Relaxed structures: Bi2Sb2Se3Te3

In a sheet of Bi2Sb2Se3Te3, every Bi atom was replaced by Sc, As or In. Each began in the structure of Bi2Sb2Se3Te3, and the atoms and the in-plane lattice relaxed within its symmetry.

A sheet of Bi2Sb2Se3Te3, relaxed in PBEsol (GPAW):
10
Lattice="7.2173 0 0 0 4.1627 0 0 0 20.3031" pbc="T T F"
Te 1.143 2.081 6.504
Te 4.883 0 6.678
Bi 2.341 0 8.362
Sb 6.097 2.081 8.368
Se 7.198 0 10.299
Te 3.666 2.081 10.321
Bi 1.148 2.081 12.189
Sb 4.817 0 12.353
Se 2.462 0 13.707
Se 5.939 2.081 13.807

A sheet of Sc2Sb2Se3Te3, relaxed in PBEsol (GPAW):
10
Lattice="7.1177 0 0 0 3.99 0 0 0 20.0263" pbc="T T F"
Te 4.523 0 6.633
Te 1.275 1.995 6.639
Sb 5.958 1.995 8.097
Sc 2.168 0 8.504
Te 3.505 1.995 10.108
Se 0.158 0 10.259
Sc 1.204 1.995 11.898
Sb 4.788 0 12.169
Se 2.36 0 13.309
Se 6.089 1.995 13.484

A sheet of As2Sb2Se3Te3, relaxed in PBEsol (GPAW):
10
Lattice="6.9134 0 0 0 3.9756 0 0 0 19.8249" pbc="T T F"
Te 1.231 1.988 6.401
Te 4.58 0 6.536
As 2.335 0 8.029
Sb 5.845 1.988 8.342
Te 3.307 1.988 9.977
Se 0.057 0 10.169
Sb 4.664 0 11.892
As 1.072 1.988 11.98
Se 2.141 0 13.304
Se 5.878 1.988 13.433

A sheet of In2Sb2Se3Te3, relaxed in PBEsol (GPAW):
10
Lattice="6.9775 0 0 0 4.1233 0 0 0 20.0935" pbc="T T F"
Te 4.7 0 6.633
Te 1.21 2.062 6.612
In 2.283 0 8.293
Sb 5.884 2.062 8.309
Se 0.096 0 10.213
Te 3.38 2.062 10.17
Sb 4.654 0 12.131
In 1.104 2.062 12.067
Se 2.279 0 13.458
Se 5.809 2.062 13.559

A sheet of In2Sb2Se3Te3, held on the lattice of Bi2Sb2Se3Te3, relaxed in PBEsol (GPAW):
10
Lattice="7.2162 0 0 0 4.1634 0 0 0 20.3031" pbc="T T F"
Te 4.859 0 6.823
Te 1.209 2.082 6.81
In 2.366 0 8.425
Sb 6.075 2.082 8.48
Se 0.12 0 10.347
Te 3.471 2.082 10.275
Sb 4.821 0 12.197
In 1.149 2.082 12.157
Se 2.38 0 13.492
Se 6.023 2.082 13.581
